Relaxed structures: IrNi5

Films of IrNi5 with (010) faces were cut to different thicknesses. Each has the bulk's composition, and bare surfaces. Indices refer to the conventional cell of the ordered crystal (Cm). On the hexagonal axes of the simpler crystal in which Ni and Ir aren't told apart, (010) is of the type {11-20}. The in-plane lattice was held at the bulk's, and all atoms relaxed.

IrNi5 (Cm), spin-polarized, relaxed in r2SCAN:
{"group": "Cm", "cell": {"a": 9.266, "b": 2.556, "c": 5.957, "beta": 105.73}, "sites": [["Ir", "2a", 0.2199, 0.5, 0.9366], ["Ni", "2a", 0.0524, 0, 0.5998], ["Ni", "2a", 0.1656, 0.5, 0.333], ["Ni", "2a", 0.3343, 0, 0.6567], ["Ni", "2a", 0.3902, 0, 0.2781], ["Ni", "2a", 0.4994, 0.5, 0.0004]]}

The (010) surface of IrNi5 (Cm), 3.8 Å film, spin-polarized, relaxed in PBEsol:
18
Lattice="5.9258 0 0 -2.4628 8.8779 0 0 0 15.5458" pbc="T T F"
Ni 3.98 0.938 6.63
Ni 1.635 1.481 6.627
Ni 1.232 3.931 6.624
Ni -1.197 4.503 6.614
Ir -1.587 6.906 6.558
Ni 1.955 7.433 6.627
Ni 0.04 0.079 7.773
Ir -0.361 2.458 7.773
Ni 3.173 2.986 7.773
Ni 2.743 5.37 7.773
Ni 0.437 5.944 7.773
Ni -0.011 8.369 7.773
Ni 3.98 0.938 8.915
Ni 1.635 1.481 8.919
Ni 1.232 3.931 8.921
Ni -1.197 4.503 8.931
Ni 1.955 7.433 8.919
Ir -1.587 6.906 8.988

The (010) surface of IrNi5 (Cm), 5.1 Å film, spin-polarized, relaxed in PBEsol:
24
Lattice="5.9258 0 0 -2.4628 8.8779 0 0 0 16.8187" pbc="T T F"
Ir -1.571 6.916 6.542
Ni 3.994 0.93 6.64
Ni 1.227 3.949 6.625
Ni -1.218 4.508 6.62
Ni 1.642 1.478 6.653
Ni 1.957 7.419 6.671
Ir -0.351 2.465 7.701
Ni 3.151 2.985 7.733
Ni 0.406 5.935 7.75
Ni 0.042 0.036 7.759
Ni 2.759 5.395 7.779
Ni 0.001 8.378 7.768
Ni 3.99 0.956 9.039
Ni 1.637 1.496 9.069
Ni 1.233 3.939 9.051
Ni -1.189 4.475 9.06
Ir -1.582 6.903 9.118
Ni 1.919 7.424 9.085
Ni 3.188 2.98 10.148
Ni 0.014 0.069 10.198
Ni 2.762 5.369 10.179
Ni 0.411 5.917 10.165
Ni -0.004 8.388 10.194
Ir -0.34 2.477 10.277

The (010) surface of IrNi5 (Cm), 5.1 Å film, spin-polarized, relaxed in r2SCAN:
24
Lattice="5.9577 -0.0121 0 -2.4942 8.9243 0 0 0 16.8187" pbc="T T F"
Ir -1.566 6.979 6.517
Ni 4.006 0.923 6.617
Ni 1.633 1.474 6.641
Ni 1.229 3.96 6.64
Ni -1.231 4.529 6.637
Ni 1.943 7.445 6.676
Ir -0.364 2.471 7.712
Ni 3.159 2.981 7.739
Ni 0.027 0.031 7.765
Ni 2.77 5.423 7.776
Ni 0.4 5.959 7.752
Ni -0.007 8.428 7.769
Ni 4.017 0.961 9.042
Ni 1.24 3.965 9.05
Ni 1.647 1.497 9.066
Ni -1.221 4.493 9.054
Ir -1.611 6.933 9.107
Ni 1.912 7.443 9.08
Ni 3.191 2.982 10.143
Ni 0.016 0.067 10.181
Ni 2.759 5.385 10.202
Ni 0.386 5.936 10.178
Ni -0.018 8.423 10.179
Ir -0.319 2.517 10.302

The (010) surface of IrNi5 (Cm), 6.4 Å film, spin-polarized, relaxed in PBEsol:
30
Lattice="5.9258 0 0 -2.4628 8.8779 0 0 0 18.0915" pbc="T T F"
Ir -1.574 6.914 6.528
Ni -1.213 4.5 6.646
Ni 3.996 0.941 6.664
Ni 1.639 1.478 6.664
Ni 1.236 3.948 6.656
Ni 1.95 7.423 6.662
Ir -0.345 2.465 7.717
Ni 0.034 0.036 7.764
Ni 3.153 2.976 7.766
Ni 2.765 5.403 7.762
Ni 0.405 5.935 7.759
Ni 0.005 8.382 7.752
Ni 3.998 0.966 9.046
Ni 1.613 1.475 9.046
Ni 1.269 3.976 9.046
Ni -1.22 4.444 9.046
Ir -1.553 6.923 9.046
Ni 1.89 7.397 9.046
Ni 0.034 0.036 10.327
Ni 3.153 2.976 10.325
Ni 2.765 5.403 10.33
Ni 0.405 5.935 10.333
Ni 0.005 8.382 10.339
Ir -0.345 2.465 10.374
Ni 3.996 0.941 11.428
Ni 1.639 1.478 11.428
Ni 1.236 3.948 11.435
Ni -1.213 4.5 11.445
Ni 1.95 7.423 11.429
Ir -1.574 6.914 11.564

The (010) surface of IrNi5 (Cm), 6.4 Å film, spin-polarized, relaxed in r2SCAN:
30
Lattice="5.9577 -0.0121 0 -2.4942 8.9243 0 0 0 18.0915" pbc="T T F"
Ir -1.598 6.966 6.51
Ni 4.011 0.938 6.636
Ni 1.645 1.483 6.643
Ni 1.236 3.954 6.64
Ni -1.223 4.528 6.647
Ni 1.943 7.47 6.653
Ir -0.347 2.475 7.712
Ni -0.014 8.423 7.75
Ni 0.022 0.037 7.764
Ni 3.168 2.979 7.763
Ni 2.77 5.421 7.752
Ni 0.408 5.961 7.753
Ni 4.008 0.963 9.046
Ni 1.615 1.449 9.046
Ni 1.266 3.997 9.046
Ni 4.704 4.451 9.046
Ir -1.56 6.948 9.046
Ni 1.886 7.418 9.046
Ni 0.022 0.037 10.327
Ni 3.168 2.979 10.329
Ni 2.77 5.421 10.339
Ni 0.408 5.961 10.339
Ni -0.014 8.423 10.342
Ir -0.347 2.475 10.379
Ni 1.645 1.483 11.449
Ni -1.223 4.528 11.444
Ni 1.943 7.47 11.438
Ni 4.011 0.938 11.455
Ni 1.236 3.954 11.451
Ir -1.598 6.966 11.581

The (010) surface of IrNi5 (Cm), 7.6 Å film, spin-polarized, relaxed in PBEsol:
36
Lattice="5.9258 0 0 -2.4628 8.8779 0 0 0 19.3644" pbc="T T F"
Ir -1.575 6.919 6.54
Ni 3.988 0.917 6.672
Ni 1.65 1.472 6.682
Ni 1.236 3.958 6.661
Ni -1.207 4.524 6.664
Ni 1.953 7.419 6.68
Ir -0.354 2.458 7.704
Ni 0.039 0.037 7.787
Ni 3.156 2.983 7.763
Ni 2.763 5.402 7.804
Ni 0.412 5.94 7.792
Ni 0.003 8.375 7.797
Ni 3.996 0.973 9.044
Ni 1.258 3.968 9.041
Ni 1.62 1.48 9.055
Ni -1.221 4.444 9.061
Ir -1.555 6.914 9.061
Ni 1.896 7.405 9.071
Ni 0.011 0.005 10.304
Ir -0.324 2.475 10.303
Ni 3.127 2.966 10.293
Ni 2.764 5.412 10.321
Ni 0.388 5.919 10.309
Ni 0.027 8.407 10.324
Ni 3.994 0.963 11.56
Ni 1.644 1.501 11.572
Ni 1.235 3.936 11.567
Ni -1.192 4.476 11.577
Ni 1.925 7.422 11.602
Ir -1.586 6.897 11.66
Ni 0.024 0.085 12.7
Ni 3.185 2.98 12.685
Ni 2.756 5.356 12.693
Ni 0.419 5.911 12.682
Ni 0.004 8.397 12.703
Ir -0.343 2.48 12.824

The (010) surface of IrNi5 (Cm), 7.6 Å film, spin-polarized, relaxed in r2SCAN:
36
Lattice="5.9577 -0.0121 0 -2.4942 8.9243 0 0 0 19.3644" pbc="T T F"
Ir -1.581 6.982 6.495
Ni 4.007 0.917 6.645
Ni 1.24 3.974 6.649
Ni 1.649 1.478 6.664
Ni -1.223 4.543 6.666
Ni 1.945 7.447 6.679
Ir -0.362 2.467 7.686
Ni 0.036 0.035 7.773
Ni 3.168 2.987 7.756
Ni 2.779 5.43 7.78
Ni 0.404 5.966 7.774
Ni -0.014 8.415 7.775
Ni 4.012 0.969 9.022
Ni 1.617 1.467 9.042
Ni 1.266 3.997 9.028
Ni 4.705 4.45 9.048
Ir -1.572 6.947 9.054
Ni 1.88 7.421 9.061
Ni 5.952 -0.013 10.316
Ir -0.325 2.485 10.31
Ni 3.127 2.959 10.304
Ni 2.765 5.431 10.342
Ni 0.37 5.929 10.322
Ni 0.019 8.459 10.336
Ni 4.026 0.968 11.584
Ni 1.651 1.504 11.59
Ni 1.233 3.953 11.589
Ni -1.211 4.497 11.592
Ni 1.921 7.449 11.609
Ir -1.609 6.929 11.678
Ni 0.025 0.081 12.698
Ni 3.192 2.985 12.685
Ni 2.76 5.379 12.72
Ni 0.402 5.94 12.701
Ni -0.007 8.436 12.716
Ir -0.334 2.52 12.87
